Relaxed structures from a DFT study of C on Ba's site in BaTiO3 (R3m)

They can include metastable forms and reference structures, such as a clean host or a free molecule. Learned potentials proposed many of the starting structures, and made any amorphous part.

A periodic cell (Ba11CO36Ti12, charge +2), relaxed in r2SCAN:
60
Lattice="-5.6797 6.5584 -4.6628 2.8399 8.198 4.6628 5.6797 6.5584 -4.6628" pbc="T T T"
O 2.775 9.849 -6.994
Ba 0.035 9.86 -6.971
O -1.438 12.268 -6.916
O 1.428 12.285 -6.855
O -0.004 14.733 -6.929
O 1.389 17.177 -6.904
Ti 0.041 13.126 -6.016
Ti -2.692 8.383 -5.787
Ba -2.812 11.486 -4.676
Ba 0.005 16.37 -4.667
O 2.801 6.538 -4.605
O -1.446 9 -4.608
O 1.393 9.011 -4.568
O 4.243 9.052 -4.64
O -0.012 11.391 -4.578
Ba 2.866 11.484 -4.579
O 1.453 13.983 -4.606
O 4.218 13.975 -4.577
O -3.068 6.652 -4.49
O 2.86 16.44 -4.506
Ti 5.683 9.743 -3.643
Ti 2.87 14.795 -3.581
Ti 0.153 9.839 -3.5
Ti -2.705 4.855 -3.268
Ba 0.127 12.994 -2.494
Ba 0.025 3.229 -2.289
O -1.438 5.721 -2.273
O 1.367 5.756 -2.251
O -0.052 8.143 -2.269
Ba 2.897 8.187 -2.338
Ba -2.839 8.262 -2.262
O 1.398 10.584 -2.252
Ba 5.613 13.091 -2.344
O 4.199 10.644 -2.215
O 2.817 13.049 -2.22
O 1.267 15.555 -2.198
O 4.262 15.585 -2.222
O -1.49 10.751 -2.139
O -1.58 15.078 -1.541
Ti -2.985 11.53 -1.351
Ti 0.075 6.559 -1.217
Ti 2.95 11.481 -1.156
Ti 5.764 16.232 -1.164
C -1.246 14.375 -0.507
O -1.603 13.182 -0.184
O 1.39 7.41 -0.001
Ba 0.004 9.834 0.002
Ba 2.862 14.733 -0.001
O 1.426 2.551 0.052
O -0.022 4.899 0.075
O 4.233 12.299 0.071
O 7.049 12.274 0.063
O 1.235 12.37 0.075
O 4.208 7.434 0.152
O 2.864 9.813 0.203
Ti 2.728 8.086 1.087
Ti 5.819 13.151 1.073
O 2.647 6.463 2.216
O 1.351 9.021 2.363
O 5.629 11.419 2.362

A periodic cell (Ba11CO36Ti12), relaxed in r2SCAN:
60
Lattice="-5.6797 6.5584 -4.6628 2.8399 8.198 4.6628 5.6797 6.5584 -4.6628" pbc="T T T"
O -2.851 9.81 -6.957
Ba 0.05 9.841 -6.99
O 2.844 9.858 -6.94
O -1.443 12.283 -6.873
O 1.413 12.276 -6.863
O 0.002 14.754 -6.897
O 1.423 17.223 -6.871
Ti 0.022 13.112 -6.005
Ti -2.662 8.369 -5.839
Ba 0.019 16.38 -4.676
Ba 0.032 6.54 -4.645
O 2.801 6.553 -4.591
O -1.437 8.96 -4.594
O 4.257 9.062 -4.604
O -0.022 11.413 -4.554
Ba 2.851 11.472 -4.628
O 1.44 13.931 -4.57
O 4.232 13.946 -4.569
O 1.381 18.838 -4.576
O 1.386 9.038 -4.545
O 2.822 16.338 -4.536
Ti 5.696 9.761 -3.61
Ti 2.847 14.74 -3.581
Ti 0.11 9.869 -3.478
Ba 0.033 13.065 -2.354
Ba -0.002 3.26 -2.299
O -1.443 5.792 -2.305
Ba -2.868 8.213 -2.316
Ba 2.874 8.181 -2.325
O -2.862 13.046 -2.326
Ba 5.687 13.078 -2.33
O 1.371 5.751 -2.249
O -0.015 8.168 -2.245
O 1.413 10.639 -2.228
O -1.465 10.651 -2.24
O 4.202 10.66 -2.212
O 2.835 13.073 -2.217
O 1.352 15.577 -2.22
O 4.29 15.595 -2.207
O -1.516 15.444 -1.852
Ti -0.028 6.508 -1.273
Ti -2.835 11.532 -1.249
Ti 2.913 11.489 -1.174
Ti 5.771 16.246 -1.161
C -1.702 14.918 -0.6
O -0.444 14.813 -0.076
Ba 2.845 4.95 0.029
Ba -0.016 9.798 0.006
O 1.445 2.613 0.078
O -0.038 4.914 0.075
O 1.442 7.393 0.071
O 4.233 7.45 0.149
O -1.388 12.2 0.09
O 4.28 12.312 0.079
O 1.352 12.392 0.087
O 2.859 9.836 0.173
Ti 2.765 8.136 1.104
Ti 5.798 13.139 1.066
Ti -0.074 12.928 1.191
O 1.351 9.027 2.366

A periodic cell (Ba11CO36Ti12, charge +1, atomic moments summing to 0.9 μB), relaxed in r2SCAN:
60
Lattice="-5.6797 6.5584 -4.6628 2.8399 8.198 4.6628 5.6797 6.5584 -4.6628" pbc="T T T"
O -2.909 9.735 -6.883
O 2.906 9.715 -6.89
Ba 0.005 9.851 -6.921
O -1.436 12.27 -6.888
O 1.435 12.27 -6.872
O 0.015 14.768 -6.864
O 1.52 17.331 -6.854
Ti 0.02 13.112 -6.011
Ti -2.732 8.271 -5.699
Ti 2.728 8.267 -5.733
O -2.805 6.535 -4.554
Ba -0.005 6.56 -4.617
O -1.448 9.003 -4.594
O 1.444 8.987 -4.61
O 4.266 9.049 -4.555
Ba -2.856 11.444 -4.629
O -0.002 11.419 -4.564
Ba 2.849 11.48 -4.631
O -1.38 13.91 -4.625
O 1.461 13.969 -4.563
O 4.221 13.972 -4.56
Ba 0.036 16.407 -4.622
O 2.847 16.434 -4.567
O 2.805 6.499 -4.549
O -4.249 9.07 -4.537
O 1.398 18.811 -4.537
Ti 5.671 9.756 -3.599
Ti 2.926 4.993 -3.537
Ti 2.834 14.649 -3.495
Ti -0.002 9.978 -3.363
Ba 2.86 8.202 -2.398
Ba -0.001 3.313 -2.288
Ba -2.86 8.194 -2.293
O -0.019 8.18 -2.25
O -1.411 10.716 -2.258
O 1.394 10.65 -2.287
Ba 0.021 13.133 -2.278
O 2.831 13.135 -2.268
Ba 5.68 13.083 -2.297
O -1.412 5.737 -2.236
O 1.394 5.738 -2.248
O 4.218 10.693 -2.218
O 1.332 15.581 -2.233
O 4.357 15.557 -2.231
Ti -0.018 6.527 -1.254
Ti 2.928 11.524 -1.135
Ti -2.883 11.397 -0.97
O 1.383 7.355 0.036
O 2.819 9.879 0.028
O -0.006 4.892 0.1
Ba -0.027 9.858 0.051
O -1.383 12.256 0.108
O 1.397 12.315 0.07
O 4.249 12.295 0.051
Ti 2.845 8.183 0.76
Ti -0.055 13.169 1.07
O 2.847 6.872 2.67
O 1.696 8.845 2.674
O 3.979 8.864 2.679
C 2.841 8.197 2.815

A periodic cell (Ba11CO36Ti12), relaxed in r2SCAN:
60
Lattice="-5.6797 6.5584 -4.6628 2.8399 8.198 4.6628 5.6797 6.5584 -4.6628" pbc="T T T"
O -2.814 9.847 -6.941
O 2.888 9.844 -6.915
Ba -0.047 9.87 -6.938
O 1.518 12.259 -6.918
O 1.443 17.204 -6.939
O -1.391 12.26 -6.839
O 0.07 14.764 -6.843
Ti -0.09 13.18 -5.866
Ti -3.012 8.102 -5.699
O -2.749 6.538 -4.595
Ba -0.009 6.554 -4.597
O 3.313 6.69 -4.623
O 4.397 8.561 -4.63
O -4.142 9.02 -4.599
O -1.33 9.006 -4.576
O 1.542 8.962 -4.627
O 0.077 11.407 -4.575
Ba -2.831 11.495 -4.585
Ba 2.846 11.507 -4.575
O -1.314 13.888 -4.622
O 1.514 13.909 -4.573
O 2.909 16.342 -4.559
Ba 0.002 16.394 -4.592
O 1.483 18.778 -4.603
C 4.572 7.208 -4.535
Ti -0.095 9.898 -3.48
Ti 2.733 14.806 -3.476
Ti -2.965 5.032 -3.445
Ti 2.83 4.814 -3.337
Ti 5.787 9.903 -3.334
O 1.525 5.739 -2.356
O 4.335 10.572 -2.362
Ba 0.003 3.26 -2.272
O -1.366 5.732 -2.264
Ba -2.837 8.222 -2.256
O -1.35 10.634 -2.298
O -2.806 13.076 -2.268
Ba -0.012 13.133 -2.299
Ba 5.714 13.124 -2.266
O 1.483 15.54 -2.289
O -1.359 15.592 -2.268
O 0.052 8.137 -2.239
Ba 2.813 8.224 -2.208
O 1.497 10.651 -2.237
O 2.91 13.071 -2.242
O 4.312 15.541 -2.227
Ti 5.531 16.5 -1.263
Ti -0.069 6.602 -1.132
Ti 2.753 11.531 -1.129
Ti -2.83 11.697 -1.03
O 0.018 4.787 0.041
O -1.316 7.32 0.049
Ba 0.001 9.841 -0.008
O 1.509 12.262 0.041
O 1.501 7.337 0.071
O 2.931 9.803 0.07
O -1.348 12.26 0.077
O 4.39 12.37 0.06
Ti 2.746 8.258 1.241
O 1.419 9.034 2.225

A periodic cell (Ba25CO78Ti26, charge +2), relaxed in r2SCAN:
130
Lattice="-2.8399 11.4772 -4.6628 -8.5196 -1.6396 -9.3255 -5.6797 6.5584 9.3255" pbc="T T T"
O -9.887 4.099 -11.535
O -9.9 9.005 -11.471
Ti -11.327 9.808 -10.631
O -8.498 3.303 -9.246
O -9.935 5.753 -9.218
O -11.336 8.159 -9.2
Ba -8.505 8.189 -9.219
O -12.772 10.653 -9.228
O -9.874 10.69 -9.206
O -7.093 10.663 -9.218
O -14.16 13.049 -9.229
Ti -8.493 1.469 -8.217
Ti -11.311 6.549 -8.223
Ti -8.473 11.476 -8.223
Ba -8.493 4.892 -6.96
Ba -11.307 9.827 -6.986
Ba -5.703 9.839 -6.955
O -8.476 0.007 -6.894
O -9.943 2.458 -6.893
O -7.029 2.482 -6.855
O -11.335 4.872 -6.874
O -5.661 4.895 -6.886
O -12.789 7.38 -6.851
O -9.9 7.371 -6.856
O -7.113 7.377 -6.866
O -8.508 9.793 -6.869
O -12.707 12.276 -6.879
O -9.923 12.309 -6.869
Ti -11.304 3.253 -5.915
Ti -5.645 3.29 -5.898
Ti -8.476 8.187 -5.862
Ti -11.272 13.096 -5.898
O -15.744 14.83 -4.8
Ba -8.464 1.625 -4.652
O -9.863 4.096 -4.561
Ba -11.307 6.532 -4.644
Ba -5.657 6.555 -4.624
O -12.748 9.032 -4.562
O -4.253 8.972 -4.583
O -5.68 11.45 -4.562
Ba -14.152 11.455 -4.633
Ba -8.466 11.462 -4.636
O -12.937 14.027 -4.555
O -5.633 1.62 -4.532
O -7.082 4.117 -4.533
O -4.184 4.152 -4.548
O -8.502 6.527 -4.509
O -9.952 9.031 -4.528
O -7.037 9.029 -4.546
O -11.342 11.462 -4.535
O -9.937 13.936 -4.54
Ti -8.446 4.899 -3.555
Ti -2.793 4.942 -3.555
Ti -11.312 9.857 -3.556
Ti -5.555 9.879 -3.615
Ti -14.039 14.694 -3.231
Ba -11.209 3.145 -2.451
Ba -5.605 3.27 -2.303
O -11.398 8.145 -2.252
Ba -14.194 8.154 -2.28
Ba -8.418 8.219 -2.316
Ba -2.842 8.201 -2.291
O -14.251 13.134 -2.311
Ba -11.293 13.076 -2.283
Ba -5.635 13.086 -2.343
O -4.201 0.819 -2.209
O -8.485 3.241 -2.21
O -2.794 3.232 -2.21
O -10.077 5.716 -2.157
O -7.077 5.74 -2.197
O -4.255 5.744 -2.205
O -5.642 8.143 -2.198
O -9.901 10.636 -2.205
O -4.215 10.639 -2.208
O -12.785 10.679 -2.215
O -7.096 10.672 -2.195
O -8.506 13.064 -2.216
O -12.768 15.572 -2.236
O -12.894 5.244 -1.484
Ti -2.739 1.58 -1.245
Ti -5.632 6.557 -1.223
Ti -8.468 11.461 -1.229
Ti -11.171 6.759 -1.084
Ti -14.182 11.315 -1.123
C -12.55 4.547 -0.461
Ba -8.451 4.912 0.024
Ba -2.824 4.889 0.025
Ba -5.623 9.829 0.023
Ba -8.47 14.704 -0.011
O -4.284 2.47 0.134
O -1.368 2.495 0.089
O -5.672 4.876 0.133
O -9.915 7.378 0.088
O -7.105 7.39 0.143
O -4.209 7.381 0.118
O -12.734 7.486 0.104
O -8.484 9.799 0.142
Ba -11.32 9.882 0.065
O -12.751 12.328 0.089
O -9.953 12.31 0.119
O -7.051 12.297 0.14
O -11.346 14.737 0.114
O -11.532 5.023 0.22
Ti -5.638 3.26 1.1
Ti -11.35 13.111 1.087
Ti -5.609 13.076 1.085
Ti -8.365 8.27 1.205
O -8.655 16.276 2.246
O -8.525 6.506 2.436
Ba -11.333 6.611 2.432
Ba -5.609 6.555 2.361
Ba -8.476 11.501 2.377
O -9.925 13.897 2.435
O -7.136 4.102 2.457
O -4.228 4.104 2.462
O -9.924 9.034 2.451
O -7.067 8.988 2.455
O -5.65 11.427 2.453
O -7.105 14.018 2.54
Ti -8.625 14.792 3.349
Ti -8.433 4.952 3.472
Ti -5.581 9.868 3.496
O -7.087 5.756 4.69
Ba -8.491 8.237 4.709
O -7.08 10.674 4.779
O -8.438 13.153 4.819
O -4.255 5.767 4.863
O -5.592 8.138 4.893
Ti -5.758 6.439 5.778
O -7.111 7.358 7.042

A periodic cell (Ba25CO78Ti26), relaxed in r2SCAN:
130
Lattice="-2.8399 11.4772 -4.6628 -8.5196 -1.6396 -9.3255 -5.6797 6.5584 9.3255" pbc="T T T"
O -9.972 4.115 -11.532
O -9.924 9.008 -11.529
Ti -11.477 9.912 -10.537
Ba -8.553 8.216 -9.272
O -8.592 3.157 -9.223
O -9.971 5.737 -9.185
O -11.359 8.153 -9.178
O -7.077 10.649 -9.236
O -12.779 10.659 -9.216
O -9.913 10.66 -9.199
O -14.2 13.098 -9.204
Ti -11.395 6.578 -8.197
Ti -8.671 11.533 -8.135
Ti -8.469 1.731 -7.996
O -9.936 2.38 -6.979
O -7.132 2.453 -6.926
O -11.36 4.888 -6.868
Ba -8.548 4.942 -6.917
O -5.689 4.899 -6.865
O -12.812 7.405 -6.859
O -8.535 9.812 -6.864
Ba -11.408 9.861 -6.949
Ba -5.709 9.867 -6.915
O -12.763 12.319 -6.868
O -9.928 12.282 -6.917
O -8.518 0.015 -6.799
O -9.927 7.402 -6.848
O -7.133 7.408 -6.85
Ti -8.566 8.214 -5.87
Ti -11.49 3.356 -5.774
Ti -11.499 13.194 -5.775
Ti -5.668 3.393 -5.734
O -5.686 1.604 -4.551
Ba -8.576 1.678 -4.568
O -9.909 4.107 -4.569
O -7.075 4.075 -4.596
O -4.284 4.105 -4.557
Ba -11.409 6.581 -4.595
Ba -5.716 6.569 -4.593
Ba -14.224 11.511 -4.608
Ba -8.598 11.485 -4.593
O -5.268 11.628 -4.569
O -15.596 13.92 -4.552
O -12.765 13.934 -4.587
O -8.51 6.553 -4.53
O -12.781 9.046 -4.51
O -9.969 9.039 -4.522
O -4.283 8.971 -4.536
O -7.031 9.17 -4.527
O -11.364 11.455 -4.521
O -9.906 13.962 -4.545
Ti -8.653 4.987 -3.456
Ti -2.81 5.004 -3.495
Ti -11.4 9.826 -3.514
Ti -14.414 14.9 -3.498
Ti -5.654 9.711 -3.376
Ba -11.449 3.333 -2.253
Ba -5.773 3.314 -2.275
O -9.921 5.71 -2.273
O -12.778 5.781 -2.274
Ba -8.57 8.189 -2.263
Ba -2.854 8.238 -2.268
Ba -11.431 13.145 -2.272
O -4.274 0.806 -2.195
O -8.521 3.259 -2.208
O -2.864 3.304 -2.187
O -7.085 5.769 -2.197
O -4.316 5.786 -2.193
Ba -14.233 8.208 -2.247
O -11.372 8.186 -2.205
O -5.698 8.251 -2.24
O -12.83 10.678 -2.185
O -9.923 10.701 -2.187
O -7.114 10.738 -2.245
O -14.23 13.074 -2.188
O -8.54 13.136 -2.225
Ba -5.748 13.166 -2.189
O -12.762 15.606 -2.204
O -4.297 10.655 -2.129
Ti -3.053 1.759 -1.228
Ti -14.22 11.519 -1.183
Ti -8.548 11.463 -1.177
Ti -5.727 6.464 -1.09
Ti -11.585 6.587 -1.101
O -1.342 2.028 0.084
O -4.219 2.432 0.074
O -11.332 4.919 0.098
Ba -8.586 4.95 0.078
O -5.691 4.937 0.096
Ba -2.875 4.956 0.101
O -12.73 7.413 0.088
O -9.905 7.413 0.125
O -7.116 7.414 0.123
O -4.254 7.399 0.134
Ba -11.381 9.866 0.062
O -8.521 9.86 0.094
Ba -5.711 9.856 0.095
O -12.791 12.303 0.146
O -9.978 12.334 0.127
O -7.092 12.332 0.13
O -11.378 14.731 0.134
Ba -8.57 14.79 0.088
C -1.164 0.676 0.157
Ti -8.597 8.227 1.153
Ti -11.373 13.148 1.152
Ti -5.773 13.179 1.205
Ti -5.815 3.285 1.279
O -7.079 4.086 2.397
O -4.251 4.111 2.434
Ba -11.413 6.583 2.388
Ba -5.73 6.586 2.419
O -9.953 9.032 2.416
Ba -8.535 11.53 2.393
O -7.094 13.955 2.428
O -8.556 16.376 2.41
O -8.529 6.548 2.452
O -7.09 9.065 2.476
O -5.691 11.47 2.478
O -9.937 13.973 2.474
Ti -5.708 9.838 3.476
Ti -8.609 14.92 3.533
Ti -8.651 5.008 3.555
O -4.225 5.716 4.724
Ba -8.566 8.237 4.678
O -7.08 5.742 4.754
O -5.687 8.19 4.767
O -7.152 10.689 4.817
O -8.538 13.091 4.809
Ti -5.843 6.66 5.927
O -7.173 7.421 6.932

A periodic cell (Ba25CO78Ti26, charge +1, atomic moments summing to 0.9 μB), relaxed in r2SCAN:
130
Lattice="-2.8399 11.4772 -4.6628 -8.5196 -1.6396 -9.3255 -5.6797 6.5584 9.3255" pbc="T T T"
O -9.912 4.118 -11.546
O -9.916 9.023 -11.525
Ti -11.346 9.842 -10.666
Ba -8.512 8.199 -9.299
O -8.505 3.249 -9.206
O -9.943 5.758 -9.208
O -11.335 8.177 -9.211
O -12.794 10.69 -9.211
O -9.875 10.696 -9.209
O -7.09 10.671 -9.227
O -14.18 13.103 -9.21
Ti -8.512 1.566 -8.253
Ti -11.318 6.582 -8.226
Ti -8.525 11.482 -8.218
Ba -8.501 4.914 -6.981
Ba -11.322 9.862 -6.991
O -8.505 0.013 -6.859
O -9.941 2.469 -6.88
O -7.038 2.492 -6.856
O -11.342 4.899 -6.883
O -5.645 4.92 -6.856
O -12.797 7.427 -6.885
O -9.899 7.409 -6.869
O -7.104 7.407 -6.872
O -8.49 9.831 -6.877
Ba -5.683 9.835 -6.939
O -12.733 12.32 -6.879
O -9.921 12.32 -6.87
Ti -11.318 3.268 -5.917
Ti -5.675 3.29 -5.888
Ti -8.475 8.22 -5.871
Ti -11.362 13.139 -5.876
Ba -8.5 1.647 -4.639
O -9.892 4.116 -4.55
Ba -11.279 6.591 -4.648
Ba -5.682 6.562 -4.626
O -12.762 9.036 -4.575
O -7.063 9.049 -4.55
Ba -14.166 11.503 -4.617
Ba -8.529 11.472 -4.622
O -12.78 13.957 -4.557
O -5.647 1.626 -4.525
O -7.105 4.121 -4.535
O -4.204 4.131 -4.52
O -8.506 6.541 -4.536
O -9.959 9.038 -4.533
O -4.292 9.01 -4.535
O -11.349 11.447 -4.541
O -5.714 11.488 -4.545
O -15.57 13.92 -4.537
O -9.889 13.949 -4.54
Ti -8.504 4.919 -3.558
Ti -5.591 9.886 -3.583
Ti -14.263 14.814 -3.587
Ti -2.809 4.821 -3.476
Ti -11.35 9.854 -3.548
Ba -11.324 3.277 -2.28
Ba -5.68 3.281 -2.286
Ba -14.172 8.229 -2.268
Ba -8.484 8.217 -2.307
Ba -2.819 8.227 -2.292
Ba -11.379 13.124 -2.307
Ba -5.648 13.116 -2.286
O -4.093 0.84 -2.218
O -2.763 3.242 -2.248
O -8.505 3.261 -2.212
O -10.042 5.745 -2.218
O -4.264 5.749 -2.214
O -7.076 5.761 -2.202
O -11.413 8.109 -2.228
O -5.664 8.172 -2.209
O -12.788 10.659 -2.217
O -9.921 10.661 -2.209
O -7.125 10.687 -2.192
O -4.256 10.666 -2.202
O -14.186 13.077 -2.193
O -8.508 13.1 -2.21
O -12.742 15.598 -2.217
O -13.041 5.593 -1.961
Ti -5.652 6.58 -1.246
Ti -14.191 11.48 -1.22
Ti -8.503 11.477 -1.227
Ti -2.935 1.683 -1.001
Ti -11.232 6.64 -1.035
Ba -8.508 4.925 0.025
Ba -2.818 4.949 0.04
Ba -11.353 9.873 0.042
Ba -5.643 9.864 0.016
Ba -8.498 14.711 0.039
O -4.224 2.451 0.075
O -1.418 2.517 0.104
O -11.3 4.912 0.12
O -5.658 4.877 0.121
O -12.754 7.437 0.121
O -9.944 7.389 0.08
O -7.123 7.408 0.124
O -4.223 7.407 0.115
O -8.518 9.82 0.128
O -12.733 12.325 0.128
O -9.945 12.334 0.137
O -7.067 12.325 0.133
O -11.344 14.745 0.109
Ti -11.345 13.139 1.106
Ti -5.643 13.13 1.089
Ti -5.764 3.338 1.196
Ti -8.418 8.275 1.181
Ba -5.647 6.574 2.264
O -7.081 4.101 2.414
O -4.223 4.098 2.431
O -8.518 6.538 2.433
Ba -11.38 6.564 2.358
O -7.092 9.038 2.412
Ba -8.505 11.508 2.373
O -9.936 9.033 2.459
O -5.678 11.492 2.45
O -9.876 14.062 2.453
O -7.148 14.068 2.457
O -8.504 16.729 2.705
Ti -8.579 4.944 3.445
Ti -5.613 9.9 3.443
Ti -8.5 14.642 3.634
O -7.114 5.724 4.713
O -4.212 5.73 4.73
Ba -8.555 8.223 4.688
O -5.684 8.255 4.715
O -7.116 10.7 4.775
O -8.508 13.149 4.754
Ti -5.665 6.571 5.436
O -6.806 7.227 7.364
C -5.662 6.57 7.498

A periodic cell (Ba11CO36Ti12), relaxed in r2SCAN:
60
Lattice="-5.6797 6.5584 -4.6628 2.8399 8.198 4.6628 5.6797 6.5584 -4.6628" pbc="T T T"
O -2.822 9.861 -6.959
Ba -0.09 9.886 -6.984
O 2.862 9.872 -6.954
O 1.421 17.196 -6.952
O -1.395 12.292 -6.897
O 1.462 12.273 -6.919
O 0.043 14.757 -6.854
Ti 0.029 13.115 -5.967
Ti 2.441 8.372 -5.931
Ti -2.973 8.095 -5.725
C 4.125 7.55 -5.299
O 3.215 6.726 -4.725
Ba -0.04 6.519 -4.599
O -2.775 6.552 -4.603
O 4.543 8.621 -4.63
O -4.164 9.038 -4.598
O -1.382 9.01 -4.585
O 1.401 9.039 -4.552
O 0.009 11.438 -4.577
Ba -2.841 11.492 -4.618
Ba 2.831 11.52 -4.603
O -1.423 13.948 -4.583
O 1.443 13.908 -4.594
O 2.85 16.346 -4.597
Ba -0.006 16.395 -4.624
O 1.446 18.804 -4.63
Ti -0.123 9.888 -3.488
Ti 2.721 14.815 -3.496
Ti 2.832 4.814 -3.364
Ti 5.803 9.84 -3.424
Ba 0.008 3.291 -2.306
O -1.369 5.745 -2.254
O 1.518 5.758 -2.346
Ba -2.846 8.203 -2.279
Ba 2.847 8.185 -2.264
O -1.39 10.623 -2.273
O 4.244 10.597 -2.287
O -2.796 13.036 -2.285
Ba -0.005 13.109 -2.312
Ba 5.686 13.1 -2.293
O 1.444 15.546 -2.292
O 4.211 15.521 -2.34
O -1.341 15.585 -2.276
O 0.034 8.144 -2.232
O 1.462 10.657 -2.219
O 2.858 13.057 -2.239
Ti 2.809 11.476 -1.212
Ti -0.099 6.598 -1.149
Ti -2.874 11.627 -1.092
O -1.37 7.318 0.033
Ba 0.004 9.826 -0.017
O -0.008 4.804 0.057
O -1.383 12.264 0.072
O 1.409 12.31 0.078
O 4.353 12.379 0.056
O 1.449 7.406 0.169
O 2.837 9.822 0.156
Ti 2.929 8.155 1.149
Ti -0.083 13.14 1.104
O 1.63 8.946 2.751

A periodic cell (Ba11CO36Ti12), relaxed in r2SCAN:
60
Lattice="-5.6797 6.5584 -4.6628 2.8399 8.198 4.6628 5.6797 6.5584 -4.6628" pbc="T T T"
Ba -0.05 9.863 -7.013
O 2.892 9.731 -6.895
O -2.825 9.803 -6.924
O -1.404 12.281 -6.902
O 1.451 12.258 -6.9
O 0.02 14.756 -6.909
O 1.482 17.229 -6.911
Ti 0.01 13.096 -6.052
Ti 2.618 8.323 -5.714
O -1.403 13.934 -4.661
Ba 0.025 16.42 -4.678
O -2.809 6.541 -4.602
Ba -0.044 6.544 -4.643
O 2.82 6.555 -4.553
O -1.402 9.036 -4.556
O 1.386 9.028 -4.601
O 4.234 9.048 -4.561
O -0.001 11.446 -4.573
Ba 2.838 11.511 -4.632
O 4.253 13.947 -4.577
O 1.458 13.956 -4.581
O 2.856 16.369 -4.554
Ti 5.692 9.749 -3.607
Ti 2.805 14.767 -3.586
Ti -0.149 9.92 -3.488
Ba 0.007 3.334 -2.331
Ba -2.868 8.201 -2.345
Ba 2.836 8.199 -2.324
O -1.393 10.642 -2.259
O -2.775 13.052 -2.325
Ba 0.017 13.117 -2.318
Ba 5.632 13.057 -2.336
O -1.334 15.563 -2.333
O -1.387 5.765 -2.232
O 1.42 5.755 -2.227
O 0.019 8.164 -2.229
O 1.446 10.655 -2.236
O 4.218 10.657 -2.194
O 2.842 13.082 -2.232
O 1.434 15.59 -2.238
O 4.376 15.563 -2.23
Ti -0.061 16.357 -1.256
Ti -0.041 6.566 -1.233
Ti 2.809 11.474 -1.23
Ti -2.911 11.597 -1.194
C 7.802 15.119 -0.646
O 1.398 2.482 0.035
Ba 2.801 4.892 -0.009
Ba -0.019 9.845 0.012
O 7.085 12.297 0.021
O -0.01 4.873 0.106
O -1.388 12.265 0.066
O 1.39 12.312 0.088
O 4.301 12.335 0.109
O 1.455 7.428 0.181
O 2.805 9.797 0.183
Ti 2.994 8.107 1.02
Ti -0.098 13.169 1.025
Ti 5.688 13.147 1.095
O 1.734 8.817 2.916

A periodic cell (Ba11CO36Ti12), relaxed in r2SCAN:
60
Lattice="-5.6797 6.5584 -4.6628 2.8399 8.198 4.6628 5.6797 6.5584 -4.6628" pbc="T T T"
O -2.838 9.781 -6.92
O -1.422 12.269 -6.926
O 1.44 12.25 -6.919
O 0.005 14.745 -6.924
Ti -0.006 13.078 -6.077
Ti 2.643 8.296 -5.722
Ba 2.824 11.49 -4.653
O -1.412 13.913 -4.688
Ba 0.014 16.4 -4.682
O -2.815 6.529 -4.618
O 2.757 6.54 -4.557
O -1.413 9.026 -4.576
O 1.386 9.019 -4.626
O 4.217 9.057 -4.567
O -0.011 11.438 -4.597
O 1.449 13.959 -4.6
O 4.231 13.955 -4.598
O 2.839 16.435 -4.628
Ti 5.66 9.726 -3.639
Ti -0.156 9.909 -3.506
Ti 2.793 14.671 -3.542
Ba -2.882 8.185 -2.356
Ba 2.823 8.187 -2.356
Ba 5.628 13.038 -2.354
O -1.357 15.565 -2.363
Ba 2.789 18.037 -2.358
Ba -0.003 3.315 -2.348
O -1.402 5.755 -2.254
O 0.004 8.163 -2.255
O -4.201 10.682 -2.266
O -1.407 10.657 -2.296
O 1.44 10.659 -2.255
O -2.806 13.14 -2.315
Ba -0.011 13.103 -2.32
O 2.831 13.125 -2.295
O 1.422 15.588 -2.269
O 4.376 15.557 -2.254
O 1.397 5.742 -2.234
O 4.204 10.664 -2.208
O 5.739 17.908 -2.249
Ti -0.047 6.546 -1.264
Ti -0.067 16.367 -1.268
Ti 2.797 11.413 -1.2
Ti -2.933 11.475 -1.133
O 1.386 2.47 0.018
Ba 2.783 4.877 -0.018
Ba -0.042 9.828 0.005
O 7.065 12.286 0.01
Ba 2.786 14.732 -0.002
O -0.022 4.869 0.085
O 1.443 7.424 0.133
O 2.799 9.813 0.117
O -1.383 12.257 0.053
O 1.396 12.303 0.058
O 4.281 12.316 0.085
Ti 2.975 8.07 0.978
Ti -0.106 13.163 1.01
Ti 5.682 13.167 1.051
O 1.717 8.795 2.864
C 2.476 8.243 3.622

A periodic cell (Ba11CO36Ti12, charge +2), relaxed in HSE06:
60
Lattice="-5.6797 6.5584 -4.6628 2.8399 8.198 4.6628 5.6797 6.5584 -4.6628" pbc="T T T"
Ba 0.036 9.86 -6.966
O 2.764 9.853 -6.991
O -1.44 12.263 -6.912
O -0.011 14.721 -6.922
O 1.388 17.183 -6.892
O 1.412 12.284 -6.831
Ti 0.022 13.125 -6.063
Ti -2.663 8.379 -5.779
Ba -2.818 11.484 -4.698
Ba 0 16.367 -4.671
O 2.801 6.528 -4.607
O -1.441 9.007 -4.6
O 4.248 9.074 -4.647
Ba 2.868 11.491 -4.589
O 1.463 14.004 -4.577
O 4.201 13.99 -4.556
O -3.027 6.649 -4.452
O 1.379 9.022 -4.54
O -0.013 11.372 -4.547
O 2.851 16.427 -4.474
Ti 5.685 9.756 -3.694
Ti 2.859 14.803 -3.61
Ti 0.16 9.845 -3.522
Ti -2.682 4.84 -3.26
Ba 0.124 12.992 -2.506
Ba 2.903 8.188 -2.375
Ba 5.6 13.089 -2.378
O -1.443 5.711 -2.257
O -0.066 8.128 -2.259
Ba -2.85 8.277 -2.261
O -0.048 17.949 -2.279
O 1.342 5.766 -2.245
O 1.394 10.587 -2.234
O 4.179 10.647 -2.199
O 2.814 13.021 -2.201
O 1.271 15.558 -2.166
O 4.279 15.595 -2.189
O -1.517 10.765 -2.113
O -1.525 15.064 -1.492
Ti -3 11.554 -1.386
Ti 0.075 6.571 -1.265
Ti 2.952 11.479 -1.188
Ti 5.769 16.221 -1.21
C -1.187 14.374 -0.481
O -1.549 13.19 -0.169
O 1.385 7.416 -0.019
Ba -0.006 9.831 -0.012
Ba 2.879 14.728 -0.021
O 1.421 2.568 0.058
O -0.029 4.89 0.09
O 4.245 12.299 0.077
O 7.038 12.273 0.066
O 1.232 12.37 0.111
O 4.185 7.429 0.151
O 2.861 9.795 0.226
Ti 2.717 8.082 1.029
Ti 5.816 13.15 1.019
O 2.622 6.463 2.201
O 1.332 9.026 2.36
Ba 2.889 11.423 2.357
